LaPtAuIn (R3m)

This crystal was derived from SrPtAuIn (R3m) by replacing Sr by La.

Structure relaxed by r2SCAN in our DFT code. Relaxed separately: PBEsol (our DFT code).

Computing times, on virtual CPUs of a shared AMD EPYC server
Method | k-points | One run
r2SCAN (our DFT code) | 11×11×11 | 69 s on 1 CPU
PBEsol (our DFT code) | 11×11×11 | 60 s on 1 CPU
r2SCAN+SOC (our DFT code) | 11×11×11 | 87 s on 2 CPUs
r2SCAN-L (VASP) | 11×11×11 | not given
HSE06 (our DFT code) | 9×9×9 | 37 s on 8 CPUs
One run is the wall time to compute the 4-atom cell from scratch, at fixed geometry with those k-points, plus any analysis of its bands, orbitals and charges, which differs between methods.

The plasma energy is the unscreened one, from the bands' slopes on the Fermi surface, which was sampled on a fine grid of its own, and not on the k-mesh. It is not the plasmon's energy, which is shifted by transitions between bands. Among metals that have been measured, Drude fits to optical data mostly come within 10% of such values for simple and noble metals. They are up to about 40% lower for transition metals and their compounds, and lower still for strongly correlated ones. The mean over directions is a root mean square, and can be far from the value in any one direction: here the values in the basal plane and along c differ by a factor of up to 1.5. Spin-orbit coupling can matter with Au and Pt: in tests on metals with 5d elements, it lowered the plasma energy by 5% typically and 17% at most. The product ρλ of resistivity and mean free path follows from the Fermi surface alone, which was sampled on a fine grid of its own, and not on the k-mesh. It assumes one mean free path λ for all electrons, and gives neither ρ nor λ by itself. The smaller it is, the less resistivity a thin film's or wire's surfaces add. As a guide to real films it is rough: among metals that have been measured, fits to resistivity against thickness match it for some, and are larger for most, at times tenfold. The mean over directions is a harmonic one, and can be far from the value in any one direction: here the values in the basal plane and along c differ by a factor of up to 1.9. Spin-orbit coupling can matter with Au and Pt: in tests on W and Pt, it raised ρλ by 10 to 25%.

{"space_group": "R3m (No. 160, hexagonal axes)", "abc_angstrom": [4.735, 4.735, 14.348], "angles": [90, 90, 120], "sites": [["La", "3a", 0, 0, 0.0006], ["In", "3a", 0, 0, 0.5218], ["Pt", "3a", 0, 0, 0.2096], ["Au", "3a", 0, 0, 0.779]]}

Formation energy (eV/atom): r2SCAN gives −0.872, PBEsol gives −0.755
Volume per atom (Å³): r2SCAN gives 23.21, PBEsol gives 22.42
Drude plasma energy (mean over directions), in eV: r2SCAN gives 5.24, PBEsol gives 5.29
Resistivity times mean free path, ρλ (mean over directions), in 10⁻¹⁶ Ω m²: r2SCAN gives 13.3, PBEsol gives 12.8

It has no band gap in r2SCAN. It has none in HSE06 either.

At 0 K, PBEsol in the program VASP finds no imaginary vibration at the zone centre.